Tetragonal SrHfSb2Se2 from first principles

This crystal was modelled from SrHfSb2Te2 (P4mm; itself made from LaSbTe by substitution) by replacing Te by Se.

Structure relaxed by PBEsol in the program VASP. Relaxed separately: the machine-learned potential PET-OMAD-S and r2SCAN (GPAW).

Computing times, on virtual CPUs of a shared server
Method | k-points | One run
PBEsol (VASP) | 7×7×3 | not given
r2SCAN (GPAW) | 7×7×3 | 3.1 min on 2 CPUs
PET-OMAD-S | n/a | under 1 s on 1 CPU
One run is the wall time to compute the 6-atom cell from scratch, at fixed geometry with those k-points, plus any analysis of its bands, orbitals and charges, which differs between methods.

A machine-learned potential finds that this structure, once disturbed, distorts and gains at least 41 meV per atom.

The crystal is tetragonal (P4mm). Its primitive cell in JSON:
{"lattice_angstrom": [[4.0888, 0.0, 0.0], [0.0, 4.0888, 0.0], [0.0, 0.0, 8.9812]], "species": ["Sr", "Sb", "Sb", "Se", "Se", "Hf"], "fractional": [[0.0, 0.0, 0.6995], [0.0, 0.5, 0.0261], [0.5, 0.0, 0.0261], [0.0, 0.0, 0.3641], [0.5, 0.5, 0.5908], [0.5, 0.5, 0.2933]]}

Sr has 5 Se at 3.01 to 3.05 Å.

Method | Formation energy (eV/atom) | Volume per atom (Å³) | Highest TO phonon at Γ (cm⁻¹)
PBEsol | −0.947 | 25.03 | 175
PET-OMAD-S | −0.960 | 25.09 | 170
r2SCAN | n/a | 25.76 | n/a

It has no band gap in PBEsol.

At 0 K, PBEsol finds it unstable, with imaginary vibration at the zone centre (down to 31i cm⁻¹).